Relaxed structures: Tl5Te3

Biaxial strain was applied to Tl5Te3 in the (100) plane. Positive strain is tensile. The atoms and the rest of the lattice relaxed, so that the only stress is the imposed one.

Tl5Te3 (I4/mcm), relaxed in PBEsol (VASP):
{"group": "I4/mcm", "cell": {"a": 8.785, "c": 12.707}, "sites": [["Te", "4a", 0, 0, 0.25], ["Te", "8h", 0.1569, 0.3431, 0], ["Tl", "4c", 0, 0, 0], ["Tl", "16l", 0.1481, 0.3519, 0.3412]]}

Tl5Te3 (I4/mcm), -2% biaxial strain in the (100) plane, relaxed in PBEsol (VASP):
{"group": "Ibam", "cell": {"a": 8.61, "b": 8.935, "c": 12.453}, "sites": [["Te", "4a", 0, 0, 0.25], ["Te", "8j", 0.1566, 0.3435, 0.5], ["Tl", "4c", 0, 0, 0], ["Tl", "16k", 0.1484, 0.3525, 0.16]]}

Tl5Te3 (I4/mcm), -1% biaxial strain in the (100) plane, relaxed in PBEsol (VASP):
{"group": "Ibam", "cell": {"a": 8.698, "b": 8.857, "c": 12.58}, "sites": [["Te", "4a", 0, 0, 0.25], ["Te", "8j", 0.1567, 0.3434, 0.5], ["Tl", "4c", 0, 0, 0], ["Tl", "16k", 0.1482, 0.3522, 0.1594]]}

Tl5Te3 (I4/mcm), +1% biaxial strain in the (100) plane, relaxed in PBEsol (VASP):
{"group": "Ibam", "cell": {"a": 8.715, "b": 8.873, "c": 12.834}, "sites": [["Te", "4a", 0, 0, 0.25], ["Te", "8j", 0.157, 0.343, 0.5], ["Tl", "4c", 0, 0, 0], ["Tl", "16k", 0.1483, 0.3518, 0.1582]]}

Tl5Te3 (I4/mcm), +2% biaxial strain in the (100) plane, relaxed in PBEsol (VASP):
{"group": "Ibam", "cell": {"a": 8.645, "b": 8.961, "c": 12.961}, "sites": [["Te", "4a", 0, 0, 0.25], ["Te", "8j", 0.1572, 0.3427, 0.5], ["Tl", "4c", 0, 0, 0], ["Tl", "16k", 0.1485, 0.3515, 0.1576]]}

Tl5Te3 (I4/mcm), +2% biaxial strain in the (100) plane, other dimensions held, relaxed in PBEsol (VASP):
{"group": "Ibam", "cell": {"a": 8.785, "b": 8.961, "c": 12.961}, "sites": [["Te", "4a", 0, 0, 0.25], ["Te", "8j", 0.1574, 0.3427, 0.5], ["Tl", "4c", 0, 0, 0], ["Tl", "16k", 0.1485, 0.3516, 0.157]]}
